Tetragonal La2Pd4Sb2AsP from first principles

La2Pd4Sb2AsP was built from LaPd2SbP (P4/nmm) by making a 1 + 1 superlattice of P and As (100) planes (on the ordered crystal's own axes).

Structure relaxed by r2SCAN in our DFT code. Relaxed separately: the hybrid HSE06 (our DFT code) and PBEsol (our DFT code).

Computing times, on virtual CPUs of a shared AMD EPYC server
Method | k-points | One run
r2SCAN (our DFT code) | 7×7×3 | 80 s on 1 CPU
r2SCAN (VASP) | 7×7×3 | not given
PBEsol (our DFT code) | 7×7×3 | 27 s on 1 CPU
OFR2 (VASP) | 7×7×3 | not given
r2SCAN+SOC (our DFT code) | 7×7×3 | 2.2 min on 2 CPUs
HISS+SOC (our DFT code) | 7×7×3 | 11 min on 16 CPUs
HSE06 (our DFT code) | 7×7×3 | 2.9 min on 6 CPUs
One run is the wall time to compute the 10-atom cell from scratch, at fixed geometry with those k-points, plus any analysis of its bands, orbitals and charges, which differs between methods.

The formation energy's elemental references include orthorhombic P. HSE06 tends to make a metal's bands too wide and its moments too large, so a GGA is often nearer to measurement. The density of states is a broadened average over interpolated bands, and can be 20% or more from the value at the Fermi level itself. The k-mesh alone can make changes of about 3% in the density of states, so its trend here is hardly resolved.

The crystal is tetragonal (P-4m2). Its primitive cell in JSON:
{"lattice_angstrom": [[-4.5642, 0.0, 0.0], [0.0, 0.0, -4.5642], [0.0, -10.0554, 0.0]], "species": ["As", "P", "Pd", "Pd", "Pd", "Pd", "Sb", "Sb", "La", "La"], "fractional": [[0.0, 0.0, 0.5], [0.5, 0.5, 0.5], [0.0, 0.0, 0.0], [0.5, 0.5, 0.0], [0.0, 0.5, 0.5991], [0.5, 0.0, 0.4009], [0.0, 0.5, 0.8622], [0.5, 0.0, 0.1378], [0.0, 0.5, 0.2674], [0.5, 0.0, 0.7326]]}

Property | r2SCAN | HSE06 | PBEsol
Formation energy (eV/atom) | −1.025 | −1.135 | −0.982
Volume per atom (Å³) | 20.95 | 20.68 | 20.29
Density of states within 0.4 eV of E_F (states/eV per atom) | 0.36 | 0.27 | 0.37

It has no band gap in r2SCAN. It has none in HISS+SOC or HSE06 either.

At 0 K, the machine-learned potential PET-OMat-S finds no imaginary vibration in a supercell of 40 atoms.